Crystal record: CaLi2Ga (Fm-3m)

CaLi2Ga was derived from CaCu2Al (R-3m) by replacing Al by Ga, then replacing Cu by Li.

The geometry is from r2SCAN (our DFT code, 500 eV cutoff) under symmetry constraints. Values from the hybrid HSE06 (our DFT code) and PBEsol (our DFT code) follow a separate relaxation.

Computing times, on virtual CPUs of a shared AMD EPYC server
Method | k-points | One run
r2SCAN (our DFT code) | 10×10×10 | 16 s on 1 CPU
PBEsol (our DFT code) | 10×10×10 | 21 s on 1 CPU
r2SCAN (our DFT code, second run) | 10×10×10 | 10 s on 1 CPU
TM (VASP) | 10×10×10 | not given
HSE06 (our DFT code) | 8×8×8 | 48 s on 2 CPUs
RPA@r2SCAN (VASP) | n/a | not given
One run is the wall time to compute the 4-atom cell from scratch, at fixed geometry with those k-points, plus any analysis of its bands, orbitals and charges, which differs between methods. The RPA's time for a cell covers about twenty starts of its program, on the primitive cell and several k-meshes, which count as one run.

The cell's proportions changed by 43% as it relaxed. HSE06 tends to make a metal's bands too wide and its moments too large, so a GGA is often nearer to measurement. The density of states is a broadened average over interpolated bands, and can be 20% or more from the value at the Fermi level itself.

data_CaLi2Ga
_symmetry_space_group_name_H-M 'Fm-3m'
_symmetry_Int_Tables_number 225
_cell_length_a 6.809
_cell_length_b 6.809
_cell_length_c 6.809
_cell_angle_alpha 90
_cell_angle_beta 90
_cell_angle_gamma 90
loop_
_atom_site_label
_atom_site_fract_x
_atom_site_fract_y
_atom_site_fract_z
Ga1 0 0 0.5
Ca1 0 0 0
Li1 0.25 0.25 0.25

Formation energy (eV/atom): r2SCAN gives −0.244, HSE06 gives −0.222, PBEsol gives −0.223
Volume per atom (Å³): r2SCAN gives 19.73, HSE06 gives 20.10, PBEsol gives 19.28
Bulk modulus (GPa): r2SCAN gives 31, HSE06 gives 30, PBEsol gives 31
Density of states at E_F (states/eV per atom): r2SCAN gives 0.66, HSE06 gives 0.56, PBEsol gives 0.72
Shear modulus (GPa): r2SCAN gives 15, HSE06 gives 14, PBEsol gives 15
Debye temperature from elasticity (K): r2SCAN gives 294, HSE06 gives 285, PBEsol gives 290

It has no band gap in r2SCAN. It has none in HSE06 either.

At 0 K, PBEsol finds no imaginary vibration at the zone centre. The RPA's numerical error is about 5 meV per atom in a crystal with a clear gap and 15 in one without, or at times three times that, so it doesn't resolve smaller differences. In RPA@r2SCAN (VASP), at the r2SCAN geometry, this crystal's formation energy from the elements is −0.205 eV/atom.